Relaxed structures: GaAlAs2

In GaAlAs2, a fraction x of the As atoms was replaced by P. Every composition used one cell of 12 atoms with 6 of these sites, and the atoms and the lattice relaxed.

GaAlAs2 (Cm), relaxed in PBEsol (VASP):
{"group": "Cm", "cell": {"a": 17.445, "b": 4.016, "c": 8.031, "beta": 103.31}, "sites": [["Al", "2a", 0, 0, 0.4998], ["Al", "2a", 0.1666, 0.5, 0.8333], ["Al", "2a", 0.4998, 0.5, 0.0001], ["As", "2a", 0.0832, 0, 0.7917], ["As", "2a", 0.0835, 0, 0.2917], ["As", "2a", 0.25, 0.5, 0.1251], ["As", "2a", 0.2501, 0.5, 0.6249], ["As", "2a", 0.4164, 0, 0.9585], ["As", "2a", 0.4168, 0, 0.4581], ["Ga", "2a", 0.1671, 0.5, 0.3335], ["Ga", "2a", 0.3331, 0, 0.1671], ["Ga", "2a", 0.3333, 0, 0.6661]]}

Ga3Al3As2P4 (Cm), relaxed in PBEsol (VASP):
{"group": "Cm", "cell": {"a": 17.011, "b": 3.909, "c": 7.821, "beta": 103.29}, "sites": [["Al", "2a", 0.0027, 0, 0.9943], ["Al", "2a", 0.1677, 0.5, 0.833], ["Al", "2a", 0.4971, 0.5, 0.505], ["As", "2a", 0.0835, 0, 0.2942], ["As", "2a", 0.4159, 0, 0.9563], ["Ga", "2a", 0.1702, 0.5, 0.3362], ["Ga", "2a", 0.3305, 0, 0.6605], ["Ga", "2a", 0.3318, 0, 0.1712], ["P", "2a", 0.0854, 0, 0.7894], ["P", "2a", 0.2501, 0.5, 0.6248], ["P", "2a", 0.2502, 0.5, 0.1257], ["P", "2a", 0.415, 0, 0.4596]]}

Ga3Al3AsP5 (Cm), relaxed in PBEsol (VASP):
{"group": "Cm", "cell": {"a": 16.903, "b": 3.885, "c": 7.768, "beta": 103.28}, "sites": [["Al", "2a", 0.002, 0, 0.007], ["Al", "2a", 0.0023, 0, 0.4952], ["Al", "2a", 0.3334, 0, 0.1662], ["As", "2a", 0.4167, 0.5, 0.7084], ["Ga", "2a", 0.1659, 0.5, 0.8337], ["Ga", "2a", 0.1678, 0.5, 0.3329], ["Ga", "2a", 0.3286, 0, 0.6649], ["P", "2a", 0.0842, 0.5, 0.044], ["P", "2a", 0.085, 0.5, 0.5405], ["P", "2a", 0.2482, 0, 0.876], ["P", "2a", 0.2495, 0, 0.373], ["P", "2a", 0.4164, 0.5, 0.2082]]}

GaAlP2 (Cm), relaxed in PBEsol (VASP):
{"group": "Cm", "cell": {"a": 16.789, "b": 3.86, "c": 7.72, "beta": 103.29}, "sites": [["Al", "2a", 0, 0, 0.5004], ["Al", "2a", 0.0003, 0, 0.9997], ["Al", "2a", 0.3332, 0, 0.1666], ["Ga", "2a", 0.1667, 0.5, 0.3339], ["Ga", "2a", 0.167, 0.5, 0.8329], ["Ga", "2a", 0.3329, 0, 0.6664], ["P", "2a", 0.0834, 0.5, 0.5421], ["P", "2a", 0.0839, 0.5, 0.0416], ["P", "2a", 0.2498, 0, 0.3753], ["P", "2a", 0.2499, 0, 0.8745], ["P", "2a", 0.4163, 0.5, 0.7082], ["P", "2a", 0.4168, 0.5, 0.2082]]}
